Relaxed structures: Cs2PbS3

In Cs2PbS3, every S atom was replaced by O, Se or Te. Each began in the structure of Cs2PbS3, and the atoms and the lattice relaxed within its symmetry.

Cs2PbO3 (Cmcm), relaxed in PBEsol:
{"group": "Cmcm", "cell": {"a": 11.262, "b": 7.745, "c": 6.072}, "sites": [["Cs", "8g", 0.1625, 0.3553, 0.75], ["O", "4c", 0, 0.3537, 0.25], ["O", "8e", 0.1263, 0, 0], ["Pb", "4c", 0, 0.0901, 0.25]]}

Cs2PbSe3 (Cmcm), held on the lattice of Cs2PbS3, relaxed in PBEsol:
{"group": "Cmcm", "cell": {"a": 12.773, "b": 9.145, "c": 7.094}, "sites": [["Cs", "8g", 0.1507, 0.3305, 0.75], ["Pb", "4c", 0, 0.0888, 0.25], ["Se", "4c", 0, 0.3672, 0.25], ["Se", "8e", 0.1507, 0, 0]]}
